Relaxed structures: Sc3Ga3Al2N8

In Sc3Ga3Al2N8, one N atom in 24 (site 2 of 5) was replaced by O or As. All runs used one cell of 48 atoms, in which the atoms and the lattice relaxed.

Sc3Ga3Al2N8 (C2/m), relaxed in r2SCAN (VASP):
{"group": "C2/m", "cell": {"a": 9.595, "b": 4.385, "c": 8.437, "beta": 115.72}, "sites": [["Al", "4i", 0.0028, 0, 0.252], ["Ga", "2b", 0, 0.5, 0], ["Ga", "4i", 0.2496, 0, 0.6249], ["N", "2a", 0, 0, 0], ["N", "2c", 0, 0, 0.5], ["N", "4i", 0.0071, 0.5, 0.2438], ["N", "4i", 0.2343, 0, 0.8614], ["N", "4i", 0.2377, 0, 0.377], ["Sc", "2d", 0, 0.5, 0.5], ["Sc", "4i", 0.2484, 0, 0.126]]}

Sc3Ga3Al2N8 (C2/m), relaxed in PBEsol (VASP):
{"group": "C2/m", "cell": {"a": 9.572, "b": 4.373, "c": 8.402, "beta": 115.59}, "sites": [["Al", "4i", 0.0025, 0, 0.252], ["Ga", "2b", 0, 0.5, 0], ["Ga", "4i", 0.2498, 0, 0.6252], ["N", "2a", 0, 0, 0], ["N", "2c", 0, 0, 0.5], ["N", "4i", 0.0064, 0.5, 0.2439], ["N", "4i", 0.235, 0, 0.8625], ["N", "4i", 0.2385, 0, 0.3771], ["Sc", "2d", 0, 0.5, 0.5], ["Sc", "4i", 0.2482, 0, 0.1259]]}

O substituting for N (site 2 of 5) in Sc3Ga3Al2N8 (C2/m), 1 in 24, relaxed in r2SCAN (VASP):
{"group": "C2/m", "cell": {"a": 9.57, "b": 13.222, "c": 8.438, "beta": 115.9}, "sites": [["Al", "4i", 0.0033, 0, 0.2615], ["Al", "8j", 0.0031, 0.3367, 0.2533], ["Ga", "2b", 0, 0.5, 0], ["Ga", "4g", 0, 0.1774, 0], ["Ga", "4i", 0.2492, 0, 0.6247], ["Ga", "8j", 0.2495, 0.1664, 0.3745], ["N", "2c", 0, 0, 0.5], ["N", "4g", 0, 0.3338, 0], ["N", "4h", 0, 0.3336, 0.5], ["N", "4i", 0.0059, 0.5, 0.2417], ["N", "4i", 0.2331, 0, 0.8605], ["N", "4i", 0.2366, 0, 0.3763], ["N", "8j", 0.008, 0.1628, 0.241], ["N", "8j", 0.2348, 0.3335, 0.86], ["N", "8j", 0.2367, 0.3338, 0.3774], ["O", "2a", 0, 0, 0], ["Sc", "2d", 0, 0.5, 0.5], ["Sc", "4h", 0, 0.1683, 0.5], ["Sc", "4i", 0.2487, 0, 0.1256], ["Sc", "8j", 0.2485, 0.1661, 0.8739]]}

O substituting for N (site 2 of 5) in Sc3Ga3Al2N8 (C2/m), 1 in 24, relaxed in PBEsol (VASP):
{"group": "C2/m", "cell": {"a": 9.544, "b": 13.18, "c": 8.402, "beta": 115.76}, "sites": [["Al", "4i", 0.003, 0, 0.2604], ["Al", "8j", 0.0028, 0.336, 0.2532], ["Ga", "2b", 0, 0.5, 0], ["Ga", "4g", 0, 0.1775, 0], ["Ga", "4i", 0.2495, 0, 0.6251], ["Ga", "8j", 0.2496, 0.1665, 0.3743], ["N", "2c", 0, 0, 0.5], ["N", "4g", 0, 0.3341, 0], ["N", "4h", 0, 0.3335, 0.5], ["N", "4i", 0.0053, 0.5, 0.242], ["N", "4i", 0.2336, 0, 0.8617], ["N", "4i", 0.2373, 0, 0.3762], ["N", "8j", 0.0074, 0.1635, 0.2414], ["N", "8j", 0.236, 0.3335, 0.8615], ["N", "8j", 0.2377, 0.3338, 0.3774], ["O", "2a", 0, 0, 0], ["Sc", "2d", 0, 0.5, 0.5], ["Sc", "4h", 0, 0.1681, 0.5], ["Sc", "4i", 0.2491, 0, 0.1259], ["Sc", "8j", 0.2488, 0.166, 0.874]]}

As substituting for N (site 2 of 5) in Sc3Ga3Al2N8 (C2/m), 1 in 24, relaxed in r2SCAN (VASP):
{"group": "P-1", "cell": {"a": 8.319, "b": 8.359, "c": 8.422, "alpha": 103.86, "beta": 104.67, "gamma": 106.92}, "sites": [["Al", "2i", 0.0158, 0.062, 0.799], ["Al", "2i", 0.3119, 0.679, 0.2417], ["Al", "2i", 0.3353, 0.6711, 0.7566], ["As", "1b", 0, 0, 0.5], ["Ga", "1h", 0.5, 0.5, 0.5], ["Ga", "2i", 0.0931, 0.4374, 0.8846], ["Ga", "2i", 0.1473, 0.7884, 0.485], ["Ga", "2i", 0.2722, 0.2672, 0.1392], ["Ga", "2i", 0.4073, 0.0709, 0.8634], ["N", "1a", 0, 0, 0], ["N", "2i", 0.0935, 0.4306, 0.6386], ["N", "2i", 0.0995, 0.4328, 0.1246], ["N", "2i", 0.1585, 0.8254, 0.2436], ["N", "2i", 0.1855, 0.8214, 0.7419], ["N", "2i", 0.2489, 0.2461, 0.8891], ["N", "2i", 0.2722, 0.268, 0.3776], ["N", "2i", 0.3247, 0.6593, 0.9987], ["N", "2i", 0.3249, 0.6697, 0.4921], ["N", "2i", 0.4264, 0.0905, 0.1177], ["N", "2i", 0.4546, 0.1178, 0.6511], ["N", "2i", 0.49, 0.5238, 0.7486], ["Sc", "1e", 0.5, 0.5, 0], ["Sc", "2i", 0.0894, 0.4136, 0.3716], ["Sc", "2i", 0.1798, 0.8398, 0.9924], ["Sc", "2i", 0.2813, 0.2732, 0.6372], ["Sc", "2i", 0.4236, 0.0891, 0.3777]]}

As substituting for N (site 2 of 5) in Sc3Ga3Al2N8 (C2/m), 1 in 24, relaxed in PBEsol (VASP):
{"group": "P-1", "cell": {"a": 8.252, "b": 8.282, "c": 8.437, "alpha": 104.06, "beta": 104.7, "gamma": 106.99}, "sites": [["Al", "2i", 0.0123, 0.0484, 0.7933], ["Al", "2i", 0.3153, 0.6738, 0.2418], ["Al", "2i", 0.3357, 0.6713, 0.7561], ["As", "1b", 0, 0, 0.5], ["Ga", "1h", 0.5, 0.5, 0.5], ["Ga", "2i", 0.0909, 0.4305, 0.882], ["Ga", "2i", 0.1513, 0.7913, 0.4865], ["Ga", "2i", 0.266, 0.2635, 0.1365], ["Ga", "2i", 0.4088, 0.075, 0.8655], ["N", "1a", 0, 0, 0], ["N", "2i", 0.0951, 0.432, 0.638], ["N", "2i", 0.0984, 0.4303, 0.1244], ["N", "2i", 0.1585, 0.8242, 0.2436], ["N", "2i", 0.1823, 0.8248, 0.7436], ["N", "2i", 0.2481, 0.245, 0.8871], ["N", "2i", 0.2646, 0.2604, 0.3747], ["N", "2i", 0.3267, 0.6683, 0.495], ["N", "2i", 0.3272, 0.6598, 0.9983], ["N", "2i", 0.4266, 0.0907, 0.1192], ["N", "2i", 0.4518, 0.1154, 0.6478], ["N", "2i", 0.4964, 0.5209, 0.7487], ["Sc", "1e", 0.5, 0.5, 0], ["Sc", "2i", 0.0868, 0.4119, 0.3713], ["Sc", "2i", 0.1792, 0.8376, 0.994], ["Sc", "2i", 0.2813, 0.2733, 0.6365], ["Sc", "2i", 0.4221, 0.0867, 0.3764]]}
